Relaxed structures: Ta2AsP

One point defect at a time was put into Ta2AsP: P-on-As antisite; Ta vacancy (next to 4 As and 2 P). The perfect cell has 36 atoms. Its lattice was held, and the atoms relaxed.

A neutral P-on-As antisite in Ta2AsP (Imm2), 36-atom cell, relaxed in PBEsol (VASP):
{"group": "Imm2", "cell": {"a": 10.051, "b": 10.173, "c": 11.452}, "sites": [["As", "4c", 0.1661, 0.5, 0.9171], ["As", "4d", 0, 0.3333, 0.4163], ["As", "8e", 0.1676, 0.1673, 0.9157], ["P", "2a", 0, 0, 0.4165], ["P", "2b", 0, 0.5, 0.1658], ["P", "4c", 0.1671, 0, 0.6652], ["P", "4d", 0, 0.1658, 0.1653], ["P", "8e", 0.1668, 0.3328, 0.666], ["Ta", "2a", 0, 0, 0.8284], ["Ta", "2b", 0, 0.5, 0.5883], ["Ta", "4c", 0.1666, 0.5, 0.3286], ["Ta", "4c", 0.1672, 0, 0.0876], ["Ta", "4d", 0, 0.1638, 0.5854], ["Ta", "4d", 0, 0.3333, 0.8285], ["Ta", "8e", 0.164, 0.1632, 0.3301], ["Ta", "8e", 0.1664, 0.3329, 0.0882]]}

A neutral Ta vacancy (next to 4 As and 2 P) in Ta2AsP (Imm2), 36-atom cell, relaxed in PBEsol (VASP):
{"group": "Imm2", "cell": {"a": 10.051, "b": 10.173, "c": 11.452}, "sites": [["As", "2a", 0, 0, 0.4155], ["As", "4c", 0.1683, 0.5, 0.9171], ["As", "4d", 0, 0.3316, 0.418], ["As", "8e", 0.1589, 0.1631, 0.9127], ["P", "2b", 0, 0.5, 0.1658], ["P", "4c", 0.1681, 0, 0.6726], ["P", "4d", 0, 0.1645, 0.1641], ["P", "8e", 0.1647, 0.3316, 0.6656], ["Ta", "2b", 0, 0.5, 0.5876], ["Ta", "4c", 0.1653, 0.5, 0.3298], ["Ta", "4c", 0.1714, 0, 0.0862], ["Ta", "4d", 0, 0.164, 0.5892], ["Ta", "4d", 0, 0.3359, 0.8296], ["Ta", "8e", 0.1677, 0.1683, 0.3285], ["Ta", "8e", 0.168, 0.3336, 0.0873]]}
